Crystal record: BaPb2F6 (Immm)

This crystal was derived from SrPb2F6 (Immm) by replacing Sr by Ba.

Method
r2SCAN: meta-GGA DFT (our DFT code), gave the structure
HSE06: hybrid DFT (our DFT code), at the r2SCAN geometry
PBEsol: plane-wave DFT (our DFT code), relaxed for itself
HISS+SOC: hybrid DFT (our DFT code), at the r2SCAN geometry

Computing times, on virtual CPUs of a shared AMD EPYC server
Method | k-points | One run
r2SCAN (our DFT code) | 6×6×6 | 44 s on 1 CPU
PBEsol (our DFT code) | 6×6×6 | 30 s on 1 CPU
r2SCAN+rVV10 (our DFT code) | 6×6×6 | 30 s on 1 CPU
HSE06 (our DFT code) | 3×3×3 | 36 s on 1 CPU
HISS+SOC (our DFT code) | 3×3×3 | 2.8 min on 2 CPUs
RPA@r2SCAN (VASP) | n/a | not given
HSE06+BSE (VASP) | 5×5×5 | not given
One run is the wall time to compute the 9-atom cell from scratch, at fixed geometry with those k-points, plus any analysis of its bands, orbitals and charges, which differs between methods. The time of a method with +BSE in its name includes its semilocal bands and screening, but not the run whose gap it borrows. The RPA's time for a cell covers about twenty starts of its program, on the primitive cell and several k-meshes, which count as one run.

A static permittivity above about 25 can be sensitive to the pseudopotential for Ba. Programs then differ by 10 to 40%, and two that agree can share an error. HISS is a doubly range-separated hybrid on PBE, with exact exchange only at middle range.

Structure
data_BaPb2F6
_symmetry_space_group_name_H-M 'Immm'
_symmetry_Int_Tables_number 71
_cell_length_a 4.264
_cell_length_b 6.008
_cell_length_c 12.719
_cell_angle_alpha 90
_cell_angle_beta 90
_cell_angle_gamma 90
loop_
_atom_site_label
_atom_site_fract_x
_atom_site_fract_y
_atom_site_fract_z
F1 0 0.2398 0.5
F2 0 0.2559 0.1718
Ba1 0 0 0
Pb1 0 0 0.3315

Ba has 8 F at 2.64 to 2.67 Å; Pb has 8 F at 2.55 to 2.59 Å.

Stability
At 0 K, r2SCAN finds no imaginary vibration at the zone centre. The RPA's numerical error is about 5 meV per atom in a crystal with a clear gap and 15 in one without, or at times three times that, so it doesn't resolve smaller differences. In RPA@r2SCAN (VASP), at the r2SCAN geometry, this crystal's formation energy from the elements is −2.996 eV/atom.

Properties
Property | Method and value
Band gap (eV) | r2SCAN gives 4.94, HSE06 gives 5.82, PBEsol gives 4.44, HISS+SOC gives 6.00
Formation energy (eV/atom) | r2SCAN gives −3.098, PBEsol gives −2.860
Volume per atom (Å³) | r2SCAN gives 18.10, PBEsol gives 17.80
Mean static permittivity | r2SCAN gives 27.2, PBEsol gives 24.9
Bulk modulus (GPa) | PBEsol gives 71
Harmonic-mean electron mass (m_e) | r2SCAN gives 0.804, PBEsol gives 0.805

In r2SCAN the gap is indirect; the valence edge is mainly F p and Pb s; the conduction edge is mainly Pb p. Excitons were added by the Bethe-Salpeter equation (HSE06+BSE, in VASP), on PBEsol bands moved rigidly to the gap of HSE06. In tests, such excitons' binding energies lay up to 35% above those of published calculations. The ions are held still. In a polar crystal their screening weakens the real binding, at times severalfold if it is well under 1 eV. The equation's k-mesh and limited bands can put its refractive index 5% off, or 10% near the absorption edge. HSE06's gap is often 1 to 3 eV too narrow in a wide-gap crystal, and about 1 eV in a thin film, which puts the excitons too low by as much, and an index up to 15% too high. In HSE06+BSE, the lowest direct exciton's binding energy is 1.07 eV, the lowest bright exciton's energy is 5.20 eV and the mean refractive index at 589 nm is 1.88. The binding energy counts from the smallest direct gap, and that exciton is dark or weak.